Orthorhombic TiMoCo2Al4 from first principles

The starting structure is that of TiMoAl6 (P4/mmm), with 1/3 of the Al replaced by Co in one ordered arrangement.

PBE: plane-wave DFT (VASP), gave the structure
MACE-MPA-0: machine-learned potential, relaxed for itself

Computing times, on virtual CPUs of a shared server
Method | k-points | One run
PBE (VASP) | 10×10×5 | 3.7 min on 4 CPUs
MACE-MPA-0 | n/a | under 1 s on 1 CPU
One run is the wall time to compute the 8-atom cell from scratch, at fixed geometry with those k-points, plus any analysis of its bands, orbitals and charges, which differs between methods.

A machine-learned potential finds that this structure, once disturbed, distorts and gains at least 32 meV per atom. The density of states is a broadened average over interpolated bands, and can be 20% or more from the value at the Fermi level itself. The spins were started parallel, and another order may lie lower.

Orthorhombic, Pmm2 (No. 25), with a = 3.721 Å, b = 3.870 Å, c = 7.899 Å
Al 1a (0, 0, 0.523), 1b (0, 1/2, 0.231), 1c (1/2, 0, 0.234), 1b (0, 1/2, 0.763)
Ti 1d (1/2, 1/2, 0.512)
Co 1d (1/2, 1/2, 0.995), 1c (1/2, 0, 0.758)
Mo 1a (0, 0, 0.984)

Property | PBE | MACE-MPA-0
Formation energy (eV/atom) | −0.203 | −0.252
Spin moment per atom (μB) | 0.23 | n/a
Volume per atom (Å³) | 14.22 | 14.11
Bulk modulus (GPa) | n/a | 149
Density of states at E_F (states/eV per atom) | 0.86 | n/a

It has no band gap in PBE, and the states at the Fermi level are mainly Co d and Mo d. The force field EAM disagrees on the bulk modulus, giving 102 GPa.

At 0 K, MACE-MPA-0 finds it unstable, with imaginary vibration in a supercell of 32 atoms (down to 69i cm⁻¹).